Relaxed structures: Ba3ZrTi2O9

One point defect at a time was put into Ba3ZrTi2O9: Ba vacancy (site 1 of 2); Zr-on-Ba antisite (site 2 of 2). The perfect cell has 30 atoms. Its lattice was held, and the atoms relaxed.

A neutral Ba vacancy (site 1 of 2) in Ba3ZrTi2O9 (P-3m1), 30-atom cell, relaxed in r2SCAN (VASP):
29
Lattice="5.7461 0 0 -2.8731 4.9763 0 0 0 14.0918" pbc="T T T"
Ba 0 0 -0.001
O -1.393 2.513 0.004
O 1.393 2.513 0.004
O 0 4.926 0.004
Ti 0 3.318 1.211
O 0 1.676 2.297
Ba 2.873 1.659 2.31
O -1.422 4.138 2.297
O 1.422 4.138 2.297
Ti 0 0 3.612
O 1.422 0.821 4.557
O 4.325 0.821 4.557
O 2.873 3.335 4.557
Ba 0 3.318 4.697
Zr 2.873 1.659 5.913
O -1.383 2.519 7.067
O 1.383 2.519 7.067
O 0 4.915 7.067
Ti 0 3.318 8.112
Ba 2.873 1.659 9.3
O 0 1.676 9.4
O -1.421 4.138 9.4
O 1.421 4.138 9.4
Ti 0 0 10.346
O 1.394 0.805 11.648
O 4.353 0.805 11.648
O 2.873 3.367 11.648
Ba 0 3.318 11.668
Zr 2.873 1.659 12.845

A neutral Ba vacancy (site 1 of 2) in Ba3ZrTi2O9 (P-3m1), 30-atom cell, relaxed in PBEsol (Quantum ESPRESSO):
29
Lattice="5.7175 0 0 -2.8587 4.9515 0 0 0 14.0232" pbc="T T T"
O -1.386 2.501 0.004
O 1.386 2.501 0.004
O 0 4.901 0.004
Ti 0 3.301 1.21
O 0 1.665 2.286
Ba 2.859 1.651 2.296
O -1.417 4.119 2.286
O 1.417 4.119 2.286
Ti 0 0 3.588
O 1.415 0.817 4.534
O 4.302 0.817 4.534
O 2.859 3.317 4.534
Ba 0 3.301 4.674
Zr 2.859 1.651 5.881
O -1.377 2.506 7.033
O 1.377 2.506 7.033
O 0 4.891 7.033
Ti 0 3.301 8.076
Ba 2.859 1.651 9.257
O 0 1.669 9.354
O -1.413 4.117 9.354
O 1.413 4.117 9.354
Ti 0 0 10.294
O 1.385 0.8 11.592
O 4.332 0.8 11.592
Ba 0 3.301 11.614
O 2.859 3.352 11.592
Zr 2.859 1.65 12.783
Ba 0 0 14.02

A neutral Zr-on-Ba antisite (site 2 of 2) in Ba3ZrTi2O9 (P-3m1), 30-atom cell, spin-polarized, relaxed in r2SCAN (VASP) (doubtful: the cell's symmetry or starting geometry may have kept it from a lower structure):
{"group": "P-3m1", "cell": {"a": 5.746, "c": 14.092}, "sites": [["Ba", "1b", 0, 0, 0.5], ["Ba", "2d", "1/3", "2/3", 0.3376], ["Ba", "2d", "1/3", "2/3", 0.8379], ["O", "3e", 0, 0.5, 0], ["O", "3f", 0, 0.5, 0.5], ["O", "6i", 0.1639, 0.3278, 0.1509], ["O", "6i", 0.171, 0.3421, 0.6671], ["Ti", "2d", "1/3", "2/3", 0.0769], ["Ti", "2d", "1/3", "2/3", 0.5819], ["Zr", "1a", 0, 0, 0], ["Zr", "2c", 0, 0, 0.2473]]}

A neutral Zr-on-Ba antisite (site 2 of 2) in Ba3ZrTi2O9 (P-3m1), 30-atom cell, spin-polarized, relaxed in PBEsol (Quantum ESPRESSO) (doubtful):
{"group": "P-3m1", "cell": {"a": 5.717, "c": 14.023}, "sites": [["Ba", "1b", 0, 0, 0.5], ["Ba", "2d", "1/3", "2/3", 0.3386], ["Ba", "2d", "1/3", "2/3", 0.8376], ["O", "3e", 0, 0.5, 0], ["O", "3f", 0, 0.5, 0.5], ["O", "6i", 0.1615, 0.323, 0.1478], ["O", "6i", 0.1711, 0.3422, 0.668], ["Ti", "2d", "1/3", "2/3", 0.0752], ["Ti", "2d", "1/3", "2/3", 0.582], ["Zr", "1a", 0, 0, 0], ["Zr", "2c", 0, 0, 0.2463]]}
